Relaxed structures: TiGaSi

In TiGaSi, every Ga atom was replaced by Al, Zn or In. Each began in the structure of TiGaSi, and the atoms and the lattice relaxed within its symmetry.

TiGaSi (Cmcm), relaxed in PBEsol (our DFT code):
{"group": "Cmcm", "cell": {"a": 3.628, "b": 13.475, "c": 3.604}, "sites": [["Ga", "4c", 0, 0.2472, 0.25], ["Si", "4c", 0, 0.4369, 0.75], ["Ti", "4c", 0, 0.0915, 0.75]]}

TiGaSi (Cmcm), relaxed in optPBE-vdW (VASP):
{"group": "Cmcm", "cell": {"a": 3.681, "b": 13.809, "c": 3.648}, "sites": [["Ga", "4c", 0, 0.2466, 0.25], ["Si", "4c", 0, 0.4382, 0.75], ["Ti", "4c", 0, 0.0918, 0.75]]}

TiGaSi (Cmcm), relaxed in r2SCAN+SOC (our DFT code):
{"group": "Cmcm", "cell": {"a": 3.645, "b": 13.607, "c": 3.616}, "sites": [["Ga", "4c", 0, 0.2469, 0.25], ["Si", "4c", 0, 0.4384, 0.75], ["Ti", "4c", 0, 0.0918, 0.75]]}

TiGaSi (Cmcm), relaxed in HSE06 (our DFT code):
{"group": "Cmcm", "cell": {"a": 3.664, "b": 13.458, "c": 3.614}, "sites": [["Ga", "4c", 0, 0.2468, 0.25], ["Si", "4c", 0, 0.4366, 0.75], ["Ti", "4c", 0, 0.0898, 0.75]]}

TiGaSi (Cmcm), relaxed in HSE12 (our DFT code):
{"group": "Cmcm", "cell": {"a": 3.662, "b": 13.406, "c": 3.605}, "sites": [["Ga", "4c", 0, 0.2469, 0.25], ["Si", "4c", 0, 0.4364, 0.75], ["Ti", "4c", 0, 0.0895, 0.75]]}

TiGaSi (Cmcm), relaxed in LDA (CP2K):
{"group": "Cmcm", "cell": {"a": 3.591, "b": 13.436, "c": 3.569}, "sites": [["Ga", "4c", 0, 0.2467, 0.25], ["Si", "4c", 0, 0.4375, 0.75], ["Ti", "4c", 0, 0.0925, 0.75]]}

TiAlSi (Cmcm), relaxed in PBEsol (our DFT code):
{"group": "Cmcm", "cell": {"a": 3.707, "b": 13.107, "c": 3.632}, "sites": [["Al", "4c", 0, 0.2502, 0.25], ["Si", "4c", 0, 0.431, 0.75], ["Ti", "4c", 0, 0.0874, 0.75]]}

TiAlSi (Cmcm), relaxed in r2SCAN+SOC (our DFT code):
{"group": "Cmcm", "cell": {"a": 3.728, "b": 13.137, "c": 3.643}, "sites": [["Al", "4c", 0, 0.2502, 0.25], ["Si", "4c", 0, 0.431, 0.75], ["Ti", "4c", 0, 0.0874, 0.75]]}

TiAlSi (Cmcm), relaxed in HSE06 (our DFT code):
{"group": "Cmcm", "cell": {"a": 3.723, "b": 13.129, "c": 3.631}, "sites": [["Al", "4c", 0, 0.25, 0.25], ["Si", "4c", 0, 0.4308, 0.75], ["Ti", "4c", 0, 0.0871, 0.75]]}

TiAlSi (Cmcm), relaxed in HSE12 (our DFT code):
{"group": "Cmcm", "cell": {"a": 3.718, "b": 13.094, "c": 3.624}, "sites": [["Al", "4c", 0, 0.2499, 0.25], ["Si", "4c", 0, 0.4306, 0.75], ["Ti", "4c", 0, 0.0869, 0.75]]}

TiAlSi (Cmcm), relaxed in LDA (CP2K):
{"group": "Cmcm", "cell": {"a": 3.668, "b": 13.024, "c": 3.593}, "sites": [["Al", "4c", 0, 0.2497, 0.25], ["Si", "4c", 0, 0.4309, 0.75], ["Ti", "4c", 0, 0.088, 0.75]]}

TiZnSi (Cmcm), relaxed in PBEsol (our DFT code):
{"group": "Cmcm", "cell": {"a": 3.66, "b": 13.553, "c": 3.529}, "sites": [["Si", "4c", 0, 0.4308, 0.75], ["Ti", "4c", 0, 0.0847, 0.75], ["Zn", "4c", 0, 0.2501, 0.25]]}

TiZnSi (Cmcm), relaxed in r2SCAN+SOC (our DFT code):
{"group": "Cmcm", "cell": {"a": 3.663, "b": 13.772, "c": 3.547}, "sites": [["Si", "4c", 0, 0.4325, 0.75], ["Ti", "4c", 0, 0.0846, 0.75], ["Zn", "4c", 0, 0.2494, 0.25]]}

TiZnSi (Cmcm), relaxed in HSE06 (our DFT code):
{"group": "Cmcm", "cell": {"a": 3.634, "b": 13.902, "c": 3.569}, "sites": [["Si", "4c", 0, 0.432, 0.75], ["Ti", "4c", 0, 0.0829, 0.75], ["Zn", "4c", 0, 0.2473, 0.25]]}

TiZnSi (Cmcm), relaxed in HSE12 (our DFT code):
{"group": "Cmcm", "cell": {"a": 3.622, "b": 13.904, "c": 3.565}, "sites": [["Si", "4c", 0, 0.4318, 0.75], ["Ti", "4c", 0, 0.0826, 0.75], ["Zn", "4c", 0, 0.2468, 0.25]]}

TiZnSi (Cmcm), relaxed in LDA (CP2K):
{"group": "Cmcm", "cell": {"a": 3.622, "b": 13.451, "c": 3.497}, "sites": [["Si", "4c", 0, 0.4305, 0.75], ["Ti", "4c", 0, 0.0853, 0.75], ["Zn", "4c", 0, 0.2496, 0.25]]}

TiInSi (Cmcm), relaxed in PBEsol (our DFT code):
{"group": "Cmcm", "cell": {"a": 3.837, "b": 13.975, "c": 3.815}, "sites": [["In", "4c", 0, 0.2427, 0.25], ["Si", "4c", 0, 0.4419, 0.75], ["Ti", "4c", 0, 0.0828, 0.75]]}

TiInSi (Cmcm), relaxed in r2SCAN+SOC (our DFT code):
{"group": "Cmcm", "cell": {"a": 3.859, "b": 14.14, "c": 3.832}, "sites": [["In", "4c", 0, 0.2409, 0.25], ["Si", "4c", 0, 0.4433, 0.75], ["Ti", "4c", 0, 0.0826, 0.75]]}

TiInSi (Cmcm), relaxed in HSE06 (our DFT code):
{"group": "Cmcm", "cell": {"a": 3.871, "b": 14.057, "c": 3.807}, "sites": [["In", "4c", 0, 0.2418, 0.25], ["Si", "4c", 0, 0.4417, 0.75], ["Ti", "4c", 0, 0.0819, 0.75]]}

TiInSi (Cmcm), relaxed in HSE12 (our DFT code):
{"group": "Cmcm", "cell": {"a": 3.871, "b": 14.004, "c": 3.794}, "sites": [["In", "4c", 0, 0.2426, 0.25], ["Si", "4c", 0, 0.4414, 0.75], ["Ti", "4c", 0, 0.0819, 0.75]]}

TiInSi (Cmcm), relaxed in LDA (CP2K):
{"group": "Cmcm", "cell": {"a": 3.759, "b": 14.148, "c": 3.78}, "sites": [["In", "4c", 0, 0.233, 0.75], ["Si", "4c", 0, 0.4431, 0.25], ["Ti", "4c", 0, 0.0828, 0.25]]}

TiAlSi (Cmcm), held on the lattice of TiGaSi, relaxed in r2SCAN (our DFT code):
{"group": "Cmcm", "cell": {"a": 3.645, "b": 13.604, "c": 3.617}, "sites": [["Al", "4c", 0, 0.2486, 0.25], ["Si", "4c", 0, 0.4337, 0.75], ["Ti", "4c", 0, 0.0893, 0.75]]}

TiAlSi (Cmcm), held on the lattice of TiGaSi, relaxed in PBEsol (our DFT code):
{"group": "Cmcm", "cell": {"a": 3.628, "b": 13.475, "c": 3.604}, "sites": [["Al", "4c", 0, 0.2488, 0.25], ["Si", "4c", 0, 0.4329, 0.75], ["Ti", "4c", 0, 0.089, 0.75]]}

TiAlSi (Cmcm), held on the lattice of TiGaSi, relaxed in r2SCAN+SOC (our DFT code):
{"group": "Cmcm", "cell": {"a": 3.646, "b": 13.607, "c": 3.616}, "sites": [["Al", "4c", 0, 0.2486, 0.25], ["Si", "4c", 0, 0.4337, 0.75], ["Ti", "4c", 0, 0.0894, 0.75]]}

TiAlSi (Cmcm), held on the lattice of TiGaSi, relaxed in HSE06 (our DFT code):
{"group": "Cmcm", "cell": {"a": 3.664, "b": 13.459, "c": 3.614}, "sites": [["Al", "4c", 0, 0.2487, 0.25], ["Si", "4c", 0, 0.4325, 0.75], ["Ti", "4c", 0, 0.0882, 0.75]]}

TiAlSi (Cmcm), held on the lattice of TiGaSi, relaxed in HSE12 (our DFT code):
{"group": "Cmcm", "cell": {"a": 3.662, "b": 13.406, "c": 3.605}, "sites": [["Al", "4c", 0, 0.2488, 0.25], ["Si", "4c", 0, 0.4322, 0.75], ["Ti", "4c", 0, 0.0879, 0.75]]}

TiAlSi (Cmcm), held on the lattice of TiGaSi, relaxed in LDA (CP2K):
{"group": "Cmcm", "cell": {"a": 3.591, "b": 13.437, "c": 3.569}, "sites": [["Al", "4c", 0, 0.248, 0.25], ["Si", "4c", 0, 0.4333, 0.75], ["Ti", "4c", 0, 0.09, 0.75]]}
